Relaxed structures from a DFT study of Re on Zr's site in ZrO2 (Pca21)

They can include metastable forms and reference structures, such as a clean host or a free molecule. Learned potentials proposed many of the starting structures, and made any amorphous part.

A periodic cell (O128ReZr63, charge -2, atomic moments summing to 1 μB), relaxed in r2SCAN:
192
Lattice="0 10.1442 10.1948 0 10.1442 -10.1948 -10.5722 10.1442 0" pbc="T T T"
O -1.158 10.401 -8.982
O -3.862 15.027 -8.936
O -6.5 15.408 -8.925
O -9.165 20.021 -8.884
O -7.221 18.101 -8.385
O -1.966 13.089 -8.314
Zr -0.177 8.999 -7.688
Zr -2.758 11.328 -7.693
Zr -5.439 14.034 -7.669
Zr -8.095 16.417 -7.645
O -1.414 10.334 -6.385
O -4.07 15.029 -6.377
O -6.713 15.397 -6.374
O -9.336 20.062 -6.352
O -0.709 7.949 -5.813
O -3.326 12.325 -5.814
O -5.98 13.023 -5.849
O -8.626 17.388 -5.805
O -3.354 17.404 -5.838
O -5.997 18.091 -5.84
O -0.703 13.087 -5.703
O -8.587 22.445 -5.701
Zr -2.465 8.962 -5.114
Zr -5.105 11.335 -5.123
Zr -7.765 14.03 -5.105
Zr -2.492 14.034 -5.086
Zr -10.411 16.397 -5.08
Zr -5.125 16.399 -5.106
Zr -7.77 19.112 -5.119
Zr -10.391 21.488 -5.133
O -6.486 10.309 -3.863
O -1.19 5.229 -3.799
O -3.852 9.954 -3.833
O -1.217 10.343 -3.84
O -9.115 15.027 -3.8
O -3.866 15.037 -3.814
O -6.494 15.402 -3.819
O -1.218 15.404 -3.812
O -9.155 20.098 -3.82
O -3.868 20.088 -3.836
O -6.514 20.483 -3.834
O -9.143 25.179 -3.799
O -1.934 7.951 -3.281
O -4.579 12.331 -3.275
O -7.187 13.002 -3.331
O -9.867 17.408 -3.266
O -4.583 17.415 -3.285
O -7.232 18.099 -3.277
O -1.917 18.071 -3.329
O -1.961 13.05 -3.228
O -9.89 22.465 -3.239
O -7.235 23.194 -3.238
Zr -2.783 6.236 -2.553
Zr -5.438 8.957 -2.572
Zr -0.162 8.968 -2.572
Zr -8.103 11.298 -2.638
Zr -2.806 11.329 -2.566
Zr -0.167 14.036 -2.551
Zr -2.806 16.418 -2.555
Zr -5.466 19.107 -2.563
Zr -8.105 21.479 -2.567
Zr -0.122 3.802 -2.481
Zr -5.472 14.028 -2.537
Zr -8.084 16.392 -2.536
O -1.585 20.311 -1.411
O -1.43 5.238 -1.263
O -4.063 9.953 -1.287
O -6.699 10.348 -1.314
O -1.428 10.336 -1.287
O -4.08 15.027 -1.267
O -6.733 15.384 -1.266
O -1.435 15.406 -1.267
O -9.369 20.106 -1.279
O -4.15 20.119 -1.273
O -6.746 20.478 -1.28
O -9.36 25.181 -1.26
O -9.369 15.069 -1.246
O -8.632 12.437 -1
O -0.631 2.867 -0.653
O -3.349 7.263 -0.737
O -5.995 7.961 -0.744
O -0.716 7.955 -0.737
O -3.35 12.333 -0.724
O -6.006 13.024 -0.689
O -0.708 13.038 -0.712
O -8.648 17.422 -0.72
O -3.364 17.419 -0.744
O -6.012 18.088 -0.734
O -0.703 18.079 -0.72
O -8.637 22.483 -0.721
O -3.345 22.466 -0.726
O -5.99 23.185 -0.728
O -8.635 27.571 -0.727
Zr -2.432 3.842 0
Zr -5.121 6.254 -0.018
Zr -7.767 9.005 -0.036
Zr -2.483 8.963 -0.021
Zr -5.126 11.326 -0.022
Zr -2.488 14.039 -0.011
Zr -10.422 16.404 -0.002
Zr -5.14 16.391 -0.013
Zr -7.773 19.105 -0.011
Zr -2.473 19.131 -0.021
Zr -10.411 21.479 -0.017
Zr -5.134 21.484 -0.01
Zr -7.767 24.188 -0.013
Zr -10.407 26.555 0.007
Zr -7.844 13.952 0.062
Re -9.962 11.532 0.296
O -6.501 10.332 1.242
O -1.231 5.288 1.279
O -3.86 9.961 1.263
O -1.22 10.337 1.255
O -9.178 15.032 1.325
O -3.86 15.037 1.275
O -6.508 15.421 1.288
O -1.222 15.411 1.281
O -9.147 20.11 1.259
O -3.847 20.11 1.266
O -6.494 20.47 1.264
O -9.137 25.169 1.287
O -4.575 7.265 1.806
O -1.938 7.958 1.806
O -4.595 12.335 1.829
O -1.943 13.032 1.814
O -9.854 17.417 1.82
O -4.573 17.409 1.816
O -7.222 18.108 1.832
O -1.931 18.122 1.834
O -9.867 22.48 1.818
O -4.568 22.475 1.822
O -7.209 23.165 1.799
O -9.874 27.535 1.845
O -7.247 13.082 1.909
O -10.029 12.21 2.278
Zr -2.812 6.25 2.525
Zr -5.456 8.968 2.527
Zr -0.166 8.961 2.52
Zr -8.133 11.341 2.535
Zr -2.812 11.333 2.533
Zr -0.163 14.039 2.54
Zr -2.8 16.41 2.543
Zr -5.431 19.11 2.531
Zr -8.083 21.474 2.523
Zr -0.186 3.924 2.592
Zr -5.448 14.048 2.55
Zr -8.087 16.4 2.55
O -1.43 5.271 3.831
O -4.065 9.957 3.808
O -6.69 10.324 3.802
O -1.427 10.322 3.79
O -4.06 15.036 3.824
O -6.701 15.419 3.834
O -1.429 15.403 3.835
O -9.341 20.089 3.795
O -4.05 20.104 3.808
O -6.698 20.479 3.801
O -9.366 25.166 3.838
O -9.347 15.034 3.861
O -0.7 7.952 4.34
O -0.719 13.011 4.334
O -8.621 22.475 4.332
O -3.343 12.329 4.372
O -5.973 13.049 4.397
O -8.63 17.402 4.383
O -3.35 17.412 4.364
O -5.979 18.099 4.361
Zr -10.412 21.458 5.043
Zr -2.473 8.953 5.081
Zr -5.129 11.324 5.075
Zr -7.759 14.04 5.11
Zr -2.46 14.024 5.106
Zr -10.413 16.42 5.125
Zr -5.114 16.399 5.092
Zr -7.752 19.101 5.064
O -1.209 10.336 6.323
O -9.157 20.067 6.341
O -3.845 15.03 6.367
O -6.492 15.41 6.377
O -9.853 22.482 6.798
O -4.599 12.336 6.908
O -1.929 13.017 6.935
O -9.87 17.415 6.941
O -4.568 17.401 6.916
O -7.214 18.099 6.904
Zr -2.812 11.308 7.631
Zr -5.441 14.034 7.637
Zr -8.101 16.419 7.648
Zr -0.166 9.019 7.689
O -4.067 15.031 8.909
O -6.713 15.414 8.922
O -9.346 20.185 8.935

A periodic cell (O128ReZr63, atomic moments summing to 2.9 μB), relaxed in r2SCAN:
192
Lattice="0 10.1442 10.1948 0 10.1442 -10.1948 -10.5722 10.1442 0" pbc="T T T"
O -1.149 10.376 -9.002
O -3.86 15.02 -8.923
O -6.505 15.405 -8.913
O -9.126 20.142 -8.91
O -7.231 18.111 -8.369
O -1.945 13.057 -8.328
Zr -0.17 8.971 -7.669
Zr -2.796 11.336 -7.664
Zr -5.451 14.032 -7.646
Zr -8.095 16.399 -7.643
O -1.421 10.334 -6.399
O -4.075 15.029 -6.368
O -6.721 15.397 -6.363
O -9.348 20.098 -6.374
O -0.707 7.957 -5.828
O -3.35 12.326 -5.821
O -5.996 13.025 -5.813
O -0.708 13.038 -5.796
O -8.642 17.397 -5.815
O -3.367 17.411 -5.837
O -6.004 18.092 -5.828
O -8.631 22.477 -5.803
Zr -2.479 8.961 -5.112
Zr -5.125 11.323 -5.103
Zr -7.776 14.026 -5.092
Zr -2.488 14.024 -5.092
Zr -10.423 16.398 -5.09
Zr -5.129 16.398 -5.098
Zr -7.777 19.093 -5.096
Zr -10.412 21.472 -5.106
O -1.21 5.243 -3.799
O -3.865 9.948 -3.821
O -6.509 10.333 -3.813
O -1.224 10.328 -3.836
O -9.152 15.021 -3.81
O -3.864 15.026 -3.818
O -6.508 15.395 -3.817
O -1.217 15.386 -3.813
O -9.156 20.096 -3.821
O -3.866 20.087 -3.818
O -6.512 20.472 -3.816
O -9.147 25.173 -3.807
O -1.937 7.941 -3.285
O -4.584 12.33 -3.273
O -7.234 13.022 -3.252
O -1.946 13.02 -3.262
O -9.867 17.402 -3.269
O -4.587 17.401 -3.273
O -7.233 18.091 -3.276
O -1.927 18.062 -3.327
O -9.876 22.469 -3.27
O -7.231 23.172 -3.269
Zr -5.449 8.952 -2.555
Zr -0.172 8.956 -2.56
Zr -8.113 11.315 -2.551
Zr -2.812 11.322 -2.555
Zr -5.451 14.027 -2.552
Zr -8.098 16.395 -2.556
Zr -2.803 16.398 -2.559
Zr -8.101 21.469 -2.553
Zr -0.156 3.845 -2.527
Zr -2.795 6.237 -2.542
Zr -0.168 14.024 -2.548
Zr -5.462 19.101 -2.549
O -1.581 20.318 -1.382
O -1.419 5.195 -1.252
O -4.083 9.956 -1.269
O -6.734 10.319 -1.265
O -1.437 10.319 -1.28
O -9.346 15.015 -1.258
O -4.074 15.021 -1.266
O -6.705 15.413 -1.27
O -1.435 15.392 -1.267
O -9.374 20.095 -1.269
O -4.148 20.111 -1.262
O -6.749 20.471 -1.264
O -9.361 25.175 -1.264
O -0.663 2.782 -0.674
O -3.349 7.25 -0.726
O -0.722 7.931 -0.738
O -5.994 7.951 -0.719
O -8.623 12.333 -0.675
O -3.357 12.33 -0.722
O -6.007 13.025 -0.72
O -0.716 13.022 -0.72
O -8.645 17.397 -0.723
O -3.365 17.408 -0.746
O -6.011 18.092 -0.721
O -0.721 18.064 -0.727
O -8.647 22.481 -0.726
O -3.356 22.463 -0.716
O -6.003 23.172 -0.727
O -8.643 27.566 -0.735
Zr -2.464 3.838 0.015
Zr -5.12 6.238 -0.011
Zr -7.759 8.946 -0.003
Zr -2.488 8.954 -0.006
Zr -5.127 11.33 0
Zr -2.488 14.03 -0.002
Zr -7.749 14.071 0.008
Zr -10.412 16.395 -0.002
Zr -5.119 16.405 -0.011
Zr -7.777 19.097 -0.002
Zr -2.496 19.11 -0.018
Zr -10.415 21.471 -0.006
Zr -5.144 21.474 0
Zr -7.774 24.178 -0.003
Zr -10.417 26.544 -0.005
Re -10.2 11.399 0.179
O -1.219 5.275 1.291
O -3.858 9.958 1.278
O -6.492 10.335 1.29
O -1.22 10.329 1.266
O -9.15 15.026 1.296
O -3.856 15.039 1.283
O -6.503 15.408 1.281
O -1.218 15.414 1.287
O -9.148 20.103 1.279
O -3.845 20.113 1.28
O -6.502 20.468 1.284
O -9.146 25.175 1.288
O -4.583 7.258 1.815
O -1.94 7.956 1.819
O -4.581 12.342 1.822
O -7.229 13.038 1.835
O -1.937 13.03 1.827
O -9.862 17.409 1.819
O -4.567 17.415 1.815
O -7.22 18.098 1.834
O -1.931 18.13 1.841
O -9.866 22.478 1.825
O -4.579 22.48 1.83
O -7.219 23.165 1.819
O -9.854 27.57 1.814
O -9.893 12.346 1.912
Zr -2.815 6.257 2.539
Zr -5.438 8.954 2.547
Zr -0.168 8.962 2.539
Zr -2.807 11.329 2.543
Zr -5.44 19.106 2.548
Zr -8.091 21.472 2.546
Zr -0.183 3.941 2.581
Zr -8.041 11.342 2.592
Zr -5.439 14.04 2.554
Zr -0.163 14.031 2.55
Zr -8.096 16.412 2.561
Zr -2.799 16.412 2.552
O -1.439 5.267 3.839
O -4.072 9.962 3.826
O -6.706 10.325 3.839
O -1.426 10.332 3.808
O -9.363 15.045 3.85
O -4.069 15.034 3.83
O -6.713 15.405 3.832
O -1.431 15.402 3.839
O -9.354 20.097 3.828
O -4.064 20.102 3.824
O -6.709 20.476 3.828
O -9.364 25.174 3.835
O -0.71 7.953 4.353
O -3.353 12.335 4.375
O -6.003 13.019 4.365
O -0.71 13.021 4.373
O -8.638 17.41 4.385
O -3.354 17.41 4.371
O -5.992 18.099 4.377
O -8.635 22.475 4.368
Zr -2.479 8.958 5.084
Zr -5.122 11.329 5.104
Zr -7.767 14.042 5.108
Zr -2.477 14.026 5.108
Zr -10.422 16.423 5.125
Zr -5.119 16.402 5.102
Zr -7.767 19.109 5.097
Zr -10.413 21.463 5.087
O -1.217 10.33 6.343
O -3.855 15.029 6.378
O -6.503 15.401 6.377
O -9.147 20.088 6.389
O -4.594 12.335 6.915
O -1.932 13.016 6.935
O -9.869 17.406 6.935
O -4.574 17.396 6.932
O -7.217 18.094 6.92
O -9.853 22.475 6.903
Zr -2.811 11.31 7.649
Zr -5.447 14.029 7.644
Zr -8.099 16.404 7.645
Zr -0.194 8.983 7.666
O -4.069 15.018 8.923
O -6.717 15.405 8.927
O -9.429 20.162 8.949

A periodic cell (O128ReZr63, charge +2, atomic moments summing to 1 μB), relaxed in r2SCAN:
192
Lattice="0 10.1442 10.1948 0 10.1442 -10.1948 -10.5722 10.1442 0" pbc="T T T"
O -1.101 10.406 -8.986
O -9.166 20.137 -8.969
O -3.863 15.029 -8.905
O -6.505 15.399 -8.905
O -7.226 18.105 -8.366
O -1.95 13.051 -8.336
Zr -0.145 8.949 -7.65
Zr -2.811 11.359 -7.617
Zr -5.457 14.029 -7.631
Zr -8.088 16.385 -7.643
O -1.425 10.319 -6.402
O -4.069 15.029 -6.358
O -6.714 15.399 -6.356
O -9.343 20.1 -6.394
O -8.673 22.504 -5.906
O -0.702 7.956 -5.838
O -3.366 12.334 -5.815
O -6.004 13.022 -5.808
O -0.721 13.003 -5.849
O -8.639 17.405 -5.824
O -3.346 17.404 -5.81
O -5.988 18.094 -5.818
Zr -2.484 8.959 -5.106
Zr -5.132 11.32 -5.091
Zr -7.769 14.025 -5.097
Zr -2.482 14.032 -5.095
Zr -10.408 16.408 -5.108
Zr -5.123 16.394 -5.087
Zr -7.757 19.093 -5.096
Zr -10.409 21.462 -5.107
O -1.207 5.264 -3.818
O -3.863 9.947 -3.815
O -6.51 10.332 -3.806
O -1.217 10.32 -3.833
O -9.158 15.017 -3.812
O -3.86 15.019 -3.807
O -6.505 15.388 -3.809
O -1.218 15.397 -3.816
O -9.142 20.095 -3.83
O -3.851 20.104 -3.809
O -6.493 20.461 -3.814
O -9.142 25.166 -3.82
O -1.93 7.934 -3.286
O -4.586 12.325 -3.263
O -1.93 13.013 -3.281
O -9.854 17.391 -3.266
O -4.568 17.4 -3.264
O -7.209 18.082 -3.27
O -9.85 22.477 -3.301
O -7.208 23.148 -3.291
O -7.24 13.023 -3.245
O -1.931 18.107 -3.244
Zr -0.137 3.909 -2.61
Zr -5.443 8.946 -2.552
Zr -0.164 8.947 -2.557
Zr -8.071 11.315 -2.561
Zr -0.159 14.018 -2.551
Zr -2.792 6.241 -2.531
Zr -2.806 11.32 -2.549
Zr -5.448 14.025 -2.542
Zr -8.08 16.397 -2.545
Zr -2.804 16.389 -2.542
Zr -5.433 19.102 -2.545
Zr -8.084 21.458 -2.549
O -1.408 5.118 -1.257
O -4.074 9.945 -1.262
O -6.742 10.297 -1.265
O -1.426 10.307 -1.27
O -4.074 15.024 -1.258
O -6.707 15.395 -1.257
O -1.425 15.396 -1.263
O -9.351 20.078 -1.265
O -4.024 20.096 -1.266
O -6.696 20.467 -1.263
O -9.354 25.174 -1.269
O -9.35 14.938 -1.246
O -8.656 27.583 -0.759
O -3.335 7.232 -0.709
O -5.985 7.941 -0.716
O -0.72 7.899 -0.747
O -3.369 12.336 -0.726
O -6.06 12.982 -0.734
O -0.713 13.01 -0.726
O -8.627 17.366 -0.71
O -3.341 17.409 -0.712
O -5.986 18.094 -0.723
O -0.71 18.106 -0.726
O -8.639 22.47 -0.732
O -3.328 22.482 -0.718
O -5.987 23.158 -0.719
O -0.679 2.649 -0.61
O -8.701 12.211 -0.593
Zr -5.127 6.243 0.003
Zr -7.735 8.921 0.017
Zr -2.476 8.946 0.004
Re -10.355 11.313 0.009
Zr -5.119 11.315 0.003
Zr -7.748 14.049 0.026
Zr -2.48 14.027 0.007
Zr -10.4 16.378 0.006
Zr -5.117 16.402 0.005
Zr -7.757 19.091 0.005
Zr -2.464 19.103 -0.007
Zr -10.404 21.461 0.003
Zr -5.111 21.463 0.006
Zr -7.767 24.162 0.002
Zr -10.41 26.534 -0.009
Zr -2.533 3.887 0.051
O -1.214 5.251 1.286
O -3.851 9.952 1.286
O -6.494 10.323 1.289
O -1.207 10.318 1.284
O -9.15 15.007 1.299
O -3.855 15.033 1.291
O -6.508 15.379 1.275
O -1.213 15.415 1.285
O -9.131 20.095 1.293
O -3.803 20.126 1.289
O -6.479 20.462 1.285
O -9.148 25.176 1.277
O -9.92 12.284 1.675
O -4.577 7.257 1.832
O -1.927 7.952 1.835
O -4.579 12.332 1.821
O -7.241 13.018 1.833
O -1.931 13.026 1.833
O -9.863 17.398 1.82
O -4.565 17.412 1.822
O -7.209 18.085 1.828
O -1.927 18.149 1.825
O -9.86 22.474 1.831
O -4.574 22.491 1.821
O -7.222 23.165 1.835
O -9.848 27.562 1.809
Zr -8.059 11.309 2.546
Zr -2.798 16.411 2.546
Zr -0.172 3.897 2.558
Zr -2.803 6.268 2.563
Zr -5.429 8.955 2.559
Zr -0.153 8.956 2.561
Zr -2.797 11.325 2.551
Zr -5.437 14.026 2.56
Zr -0.159 14.028 2.55
Zr -8.092 16.4 2.557
Zr -5.435 19.101 2.558
Zr -8.087 21.466 2.56
O -1.416 5.246 3.824
O -4.063 9.959 3.838
O -6.711 10.332 3.831
O -1.421 10.336 3.842
O -9.364 15.029 3.832
O -4.064 15.033 3.833
O -6.712 15.396 3.83
O -1.426 15.403 3.831
O -4.072 20.107 3.835
O -6.712 20.465 3.837
O -9.351 25.172 3.83
O -9.357 20.098 3.857
O -0.711 7.951 4.385
O -3.349 12.338 4.376
O -5.999 13.014 4.37
O -0.698 13.03 4.397
O -8.639 17.403 4.372
O -3.351 17.41 4.365
O -5.991 18.094 4.381
O -8.638 22.466 4.395
Zr -2.478 8.965 5.104
Zr -5.116 11.327 5.107
Zr -7.768 14.025 5.088
Zr -2.481 14.034 5.095
Zr -10.411 16.396 5.099
Zr -5.119 16.397 5.106
Zr -7.765 19.092 5.101
Zr -10.41 21.473 5.115
O -1.213 10.324 6.402
O -3.845 15.023 6.389
O -6.498 15.39 6.378
O -9.135 20.08 6.429
O -4.55 12.335 6.929
O -1.9 13.025 6.944
O -9.859 17.401 6.917
O -4.561 17.39 6.937
O -7.205 18.083 6.918
O -9.847 22.473 6.956
Zr -0.17 8.933 7.646
Zr -2.793 11.339 7.647
Zr -5.447 14.024 7.648
Zr -8.086 16.386 7.635
O -4.075 15.017 8.942
O -6.718 15.395 8.931
O -1.336 10.412 8.977
O -9.426 20.182 8.986

A periodic cell (O64ReZr31, charge +3), relaxed in HSE06:
96
Lattice="10.5722 0 0 5.2861 -10.1442 0 5.2861 0 -10.1948" pbc="T T T"
Re 10.777 -9.006 -10.188
Zr 16.048 -8.958 -10.167
Zr 13.401 -6.248 -10.161
Zr 10.749 -3.93 -10.185
Zr 18.553 -6.226 -10.115
Zr 8.181 -1.265 -10.136
O 20.18 -9.918 -9.037
O 6.778 -0.114 -8.983
O 14.743 -10.002 -8.894
O 11.996 -5.27 -8.895
O 17.272 -5.21 -8.903
O 9.36 -4.902 -8.909
O 14.632 -4.898 -8.919
O 12.13 -0.106 -8.879
O 11.218 -8.016 -8.582
O 16.573 -7.882 -8.41
O 8.634 -7.253 -8.372
O 13.916 -7.28 -8.384
O 6.032 -2.843 -8.41
O 11.314 -2.848 -8.426
O 8.679 -2.199 -8.36
O 13.962 -2.151 -8.405
Zr 13.113 -8.975 -7.64
Zr 10.392 -6.24 -7.624
Zr 15.67 -6.239 -7.607
Zr 7.769 -3.873 -7.615
Zr 13.042 -3.859 -7.64
Zr 5.161 -1.222 -7.607
Zr 10.468 -1.194 -7.586
Zr 18.295 -8.868 -7.549
O 9.125 -9.972 -6.427
O 6.484 -5.226 -6.362
O 11.765 -5.218 -6.362
O 9.145 -4.905 -6.376
O 14.396 -4.89 -6.364
O 6.505 -0.16 -6.396
O 14.413 -9.96 -6.348
O 11.755 -0.132 -6.3
O 12.439 -7.892 -5.946
O 9.818 -7.297 -5.878
O 12.477 -2.823 -5.877
O 7.165 -7.907 -5.802
O 15.114 -7.272 -5.822
O 7.198 -2.853 -5.848
O 4.562 -2.187 -5.848
O 9.846 -2.199 -5.823
Zr 10.735 -8.957 -5.11
Zr 13.351 -6.256 -5.101
Zr 8.099 -6.237 -5.093
Zr 5.439 -3.86 -5.095
Zr 10.741 -3.876 -5.082
Zr 8.082 -1.181 -5.093
Zr 13.367 -1.17 -5.085
Zr 15.99 -8.933 -5.029
O 9.358 -9.952 -3.832
O 14.632 -9.983 -3.79
O 6.705 -5.25 -3.818
O 12.022 -5.238 -3.803
O 9.363 -4.905 -3.818
O 14.648 -4.881 -3.829
O 6.709 -0.168 -3.831
O 12.018 -0.179 -3.726
O 11.319 -7.914 -3.334
O 8.648 -7.278 -3.29
O 13.977 -7.295 -3.288
O 6.019 -2.875 -3.286
O 11.31 -2.872 -3.294
O 3.377 -2.222 -3.319
O 8.65 -2.211 -3.282
O 6.029 -7.931 -3.235
Zr 13.031 -8.941 -2.555
Zr 5.147 -6.207 -2.643
Zr 5.114 -1.198 -2.56
Zr 10.371 -1.232 -2.57
Zr 7.809 -8.938 -2.548
Zr 10.413 -6.254 -2.541
Zr 7.77 -3.893 -2.542
Zr 13.063 -3.888 -2.533
O 9.087 -10.039 -1.266
O 6.491 -5.336 -1.254
O 3.846 -5.075 -1.26
O 9.13 -4.909 -1.263
O 6.499 -0.181 -1.259
O 14.472 -9.898 -1.205
O 11.746 -5.223 -1.247
O 1.033 -0.064 -1.167
O 12.512 -7.899 -0.765
O 9.795 -7.336 -0.774
O 1.907 -2.831 -0.768
O 4.567 -2.287 -0.777
O 9.83 -2.194 -0.77
O 7.217 -2.904 -0.736
O 7.16 -8.083 -0.582
O 4.684 -7.579 -0.614
Zr 10.71 -3.863 -0.003
Zr 8.076 -1.223 -0.003

A periodic cell (O64ReZr31, charge +2, net moment 1 μB), relaxed in HSE06:
96
Lattice="10.5722 0 0 5.2861 -10.1442 0 5.2861 0 -10.1948" pbc="T T T"
Re 10.79 -8.969 -10.185
Zr 16.037 -8.962 -10.177
Zr 13.391 -6.245 -10.158
Zr 10.752 -3.912 -10.183
Zr 16.01 -3.869 -10.192
Zr 8.137 -1.231 -10.163
Zr 13.394 -1.188 -10.193
Zr 18.598 -6.253 -10.132
O 20.084 -9.891 -8.999
O 6.725 -0.13 -8.977
O 14.699 -9.989 -8.903
O 12.007 -5.253 -8.893
O 17.287 -5.223 -8.911
O 9.37 -4.897 -8.908
O 14.641 -4.904 -8.919
O 12.081 -0.132 -8.895
O 11.218 -7.999 -8.551
O 16.572 -7.905 -8.403
O 13.913 -7.281 -8.38
O 8.62 -7.237 -8.351
O 11.301 -2.854 -8.407
O 6.018 -2.85 -8.399
O 8.656 -2.192 -8.375
O 13.946 -2.157 -8.396
Zr 13.082 -8.975 -7.644
Zr 18.329 -8.907 -7.595
Zr 10.396 -6.247 -7.63
Zr 15.68 -6.25 -7.616
Zr 7.766 -3.873 -7.625
Zr 13.046 -3.86 -7.634
Zr 5.141 -1.186 -7.647
Zr 10.443 -1.19 -7.607
O 9.127 -9.976 -6.401
O 14.411 -9.96 -6.358
O 6.483 -5.232 -6.363
O 11.762 -5.225 -6.362
O 9.138 -4.905 -6.37
O 14.4 -4.896 -6.363
O 6.5 -0.167 -6.392
O 11.763 -0.147 -6.33
O 12.455 -7.901 -5.929
O 9.832 -7.29 -5.86
O 12.485 -2.842 -5.86
O 4.57 -2.193 -5.856
O 7.184 -7.924 -5.82
O 15.124 -7.277 -5.827
O 7.21 -2.863 -5.834
O 9.85 -2.202 -5.83
Zr 10.739 -8.958 -5.107
Zr 16.007 -8.945 -5.054
Zr 8.095 -6.251 -5.089
Zr 13.359 -6.256 -5.1
Zr 5.443 -3.864 -5.097
Zr 10.74 -3.878 -5.079
Zr 8.092 -1.186 -5.089
Zr 13.38 -1.185 -5.093
O 9.368 -9.962 -3.825
O 14.649 -9.982 -3.798
O 6.71 -5.252 -3.811
O 12.022 -5.24 -3.807
O 9.366 -4.906 -3.813
O 14.658 -4.894 -3.823
O 6.724 -0.164 -3.827
O 12.026 -0.183 -3.764
O 6.024 -7.935 -3.254
O 11.313 -7.922 -3.322
O 8.64 -7.282 -3.277
O 13.966 -7.287 -3.291
O 6.021 -2.873 -3.286
O 11.307 -2.867 -3.285
O 3.38 -2.223 -3.31
O 8.657 -2.205 -3.273
Zr 5.142 -6.23 -2.611
Zr 5.123 -1.199 -2.552
Zr 7.789 -8.964 -2.549
Zr 13.051 -8.943 -2.546
Zr 10.408 -6.261 -2.538
Zr 7.772 -3.885 -2.536
Zr 13.061 -3.892 -2.536
Zr 10.4 -1.201 -2.545
O 9.114 -10.018 -1.269
O 6.492 -5.323 -1.25
O 11.753 -5.235 -1.252
O 3.85 -5.041 -1.261
O 9.13 -4.906 -1.257
O 6.513 -0.182 -1.265
O 14.492 -9.892 -1.22
O 1.115 -0.076 -1.203
O 12.486 -7.911 -0.758
O 9.791 -7.324 -0.76
O 1.918 -2.849 -0.761
O 4.563 -2.263 -0.764
O 9.846 -2.192 -0.754
O 7.223 -2.887 -0.729
O 7.138 -8.069 -0.601
O 4.603 -7.535 -0.628

A periodic cell (O64ReZr31, charge +1, net moment 2 μB), relaxed in HSE06:
96
Lattice="10.5722 0 0 5.2861 -10.1442 0 5.2861 0 -10.1948" pbc="T T T"
Re 10.785 -8.984 -10.163
Zr 16.029 -8.963 -10.187
Zr 13.374 -6.26 -10.18
Zr 18.653 -6.285 -10.155
Zr 10.748 -3.893 -10.181
Zr 16.021 -3.887 -10.19
Zr 8.117 -1.215 -10.177
O 19.992 -9.899 -8.966
O 6.688 -0.137 -8.96
O 14.661 -9.978 -8.911
O 12.011 -5.248 -8.902
O 17.297 -5.238 -8.915
O 9.374 -4.895 -8.903
O 14.646 -4.901 -8.914
O 12.033 -0.16 -8.907
O 11.254 -7.962 -8.555
O 16.568 -7.927 -8.396
O 13.913 -7.281 -8.384
O 6.007 -2.857 -8.389
O 11.291 -2.864 -8.382
O 8.64 -2.19 -8.377
O 13.934 -2.163 -8.386
O 8.629 -7.244 -8.34
Zr 13.073 -8.97 -7.643
Zr 18.329 -8.935 -7.626
Zr 15.688 -6.255 -7.632
Zr 10.399 -6.245 -7.635
Zr 7.76 -3.883 -7.632
Zr 13.049 -3.87 -7.634
Zr 5.122 -1.185 -7.646
Zr 10.424 -1.188 -7.625
O 9.128 -9.978 -6.387
O 14.41 -9.968 -6.365
O 6.484 -5.24 -6.363
O 11.769 -5.232 -6.366
O 9.136 -4.904 -6.367
O 14.409 -4.899 -6.359
O 6.493 -0.166 -6.388
O 11.769 -0.163 -6.346
O 12.465 -7.91 -5.913
O 9.851 -7.287 -5.854
O 7.202 -7.935 -5.83
O 15.128 -7.284 -5.84
O 7.214 -2.872 -5.827
O 12.496 -2.856 -5.842
O 4.572 -2.201 -5.841
O 9.855 -2.2 -5.829
Zr 10.739 -8.959 -5.094
Zr 16.02 -8.949 -5.077
Zr 8.094 -6.258 -5.091
Zr 13.377 -6.259 -5.094
Zr 5.448 -3.881 -5.082
Zr 10.741 -3.88 -5.083
Zr 8.093 -1.193 -5.087
Zr 13.384 -1.189 -5.085
O 9.375 -9.972 -3.823
O 14.658 -9.98 -3.809
O 6.726 -5.253 -3.806
O 12.022 -5.244 -3.814
O 9.373 -4.904 -3.814
O 14.667 -4.912 -3.805
O 6.732 -0.163 -3.826
O 12.022 -0.182 -3.773
O 6.018 -7.936 -3.292
O 11.312 -7.929 -3.307
O 8.649 -7.283 -3.285
O 13.953 -7.29 -3.288
O 6.018 -2.868 -3.282
O 11.303 -2.87 -3.28
O 3.377 -2.221 -3.294
O 8.656 -2.198 -3.268
Zr 13.063 -8.95 -2.538
Zr 7.769 -8.946 -2.54
Zr 5.138 -6.271 -2.542
Zr 10.41 -6.262 -2.539
Zr 7.77 -3.885 -2.534
Zr 13.061 -3.899 -2.536
Zr 5.125 -1.194 -2.549
Zr 10.408 -1.194 -2.539
O 9.121 -9.999 -1.27
O 6.493 -5.265 -1.257
O 11.767 -5.245 -1.263
O 3.85 -4.981 -1.252
O 9.132 -4.908 -1.26
O 6.515 -0.18 -1.272
O 14.498 -9.91 -1.231
O 1.15 -0.105 -1.204
O 9.809 -7.31 -0.751
O 1.922 -2.856 -0.753
O 7.135 -7.976 -0.711
O 12.481 -7.933 -0.745
O 4.593 -7.41 -0.659
O 7.219 -2.872 -0.724
O 4.565 -2.231 -0.747
O 9.852 -2.199 -0.739
Zr 8.109 -1.178 -0.001
